Relaxed structures: AlBN2

Hydrostatic pressure was applied to AlBN2. The atoms and the lattice relaxed at each pressure.

AlBN2 (Pm), relaxed in r2SCAN+rVV10 (VASP):
{"group": "Pm", "cell": {"a": 3.122, "b": 2.782, "c": 4.424, "beta": 101.73}, "sites": [["Al", "1a", 0.1189, 0, 0.9509], ["B", "1b", 0.447, 0.5, 0.4997], ["N", "1a", 0.5515, 0, 0.6823], ["N", "1b", 0.2123, 0.5, 0.2023]]}

AlBN2 (Pm), at 2.5 GPa, relaxed in r2SCAN+rVV10 (VASP):
{"group": "Pm", "cell": {"a": 3.097, "b": 2.772, "c": 4.339, "beta": 99.84}, "sites": [["Al", "1a", 0.1141, 0, 0.9514], ["B", "1b", 0.4555, 0.5, 0.4977], ["N", "1a", 0.5602, 0, 0.6797], ["N", "1b", 0.2, 0.5, 0.2063]]}

AlBN2 (Pm), at 2.5 GPa, relaxed in rev-vdW-DF2 (VASP):
{"group": "Pm", "cell": {"a": 3.108, "b": 2.784, "c": 4.342, "beta": 99.32}, "sites": [["Al", "1a", 0.1114, 0, 0.9515], ["B", "1b", 0.4584, 0.5, 0.4974], ["N", "1a", 0.5616, 0, 0.6781], ["N", "1b", 0.1983, 0.5, 0.2081]]}

AlBN2 (Pm), at 5 GPa, relaxed in r2SCAN+rVV10 (VASP):
{"group": "Pm", "cell": {"a": 3.071, "b": 2.764, "c": 4.263, "beta": 98.22}, "sites": [["Al", "1a", 0.1102, 0, 0.9519], ["B", "1b", 0.4639, 0.5, 0.4952], ["N", "1a", 0.5673, 0, 0.6773], ["N", "1b", 0.1883, 0.5, 0.2108]]}

AlBN2 (Pm), at 5 GPa, relaxed in rev-vdW-DF2 (VASP):
{"group": "Pm", "cell": {"a": 3.077, "b": 2.775, "c": 4.249, "beta": 97.33}, "sites": [["Al", "1a", 0.1065, 0, 0.9523], ["B", "1b", 0.4697, 0.5, 0.4937], ["N", "1a", 0.57, 0, 0.675], ["N", "1b", 0.1835, 0.5, 0.2141]]}

AlBN2 (started in Pm), at 10 GPa, relaxed in r2SCAN+rVV10 (VASP):
{"group": "P-4m2", "cell": {"a": 2.764, "c": 4.071}, "sites": [["Al", "1b", 0.5, 0.5, 0], ["B", "1d", 0, 0, 0.5], ["N", "2g", 0, 0.5, 0.7108]]}

AlBN2 (started in Pm), at 10 GPa, relaxed in rev-vdW-DF2 (VASP):
{"group": "P-4m2", "cell": {"a": 2.77, "c": 4.093}, "sites": [["Al", "1b", 0.5, 0.5, 0], ["B", "1d", 0, 0, 0.5], ["N", "2g", 0, 0.5, 0.7095]]}
